Hexagonal Ti4GaC2As from first principles

This crystal was modelled from V4GaC2As (P-6m2) by replacing V by Ti.

We optimised the atoms and lattice with plane-wave r2SCAN in our DFT code, keeping the symmetry. For comparison we relaxed it with PBEsol (our DFT code).

Computing times, on virtual CPUs of a shared AMD EPYC server
Method | k-points | One run
r2SCAN (our DFT code) | 16×16×4 | 82 s on 1 CPU
PBEsol (our DFT code) | 16×16×4 | 55 s on 1 CPU
LAK (VASP) | 16×16×4 | not given
HSE06 (our DFT code) | 13×13×3 | 40 s on 8 CPUs
One run is the wall time to compute the 8-atom cell from scratch, at fixed geometry with those k-points, plus any analysis of its bands, orbitals and charges, which differs between methods.

The formation energy's elemental references include diamond-cubic C. The resistivity is only the part that phonons cause in a perfect, ordered crystal, by the Boltzmann equation with harmonic phonons and no thermal expansion. In tests, half of 74 compounds measured 1.1 to 2 times r2SCAN's value, or 1.2 to 2.1 times PBEsol's, in part from their defects. A quarter measured more, carbides often several times as much, and a few about a third less than was computed. The mean over directions is the inverse of the mean conductivity, and is near a polycrystal's value.

The crystal is hexagonal (P-6m2). Its primitive cell in POSCAR format:
Ti4GaC2As
1.0
3.1313 0 0
-1.5656 2.7118 0
0 0 12.6797
C Ti Ga As
2 4 1 1
Direct
0.6667 0.3333 0.2595
0.6667 0.3333 0.7405
0 0 0.3507
0 0 0.6493
0.3333 0.6667 0.1712
0.3333 0.6667 0.8288
0 0 0
0.3333 0.6667 0.5

At 0 K, r2SCAN finds no imaginary vibration in a supercell of 400 atoms.

Property | r2SCAN | PBEsol
Formation energy (eV/atom) | −0.955 | −0.904
Volume per atom (Å³) | 13.46 | 13.14
Resistivity from phonons at 300 K (mean over directions), in μΩ cm | 33.8 | 41.1
Bulk modulus (GPa) | n/a | 162

It has no band gap in r2SCAN, and the states at the Fermi level are mainly Ti d. It has none in HSE06 either.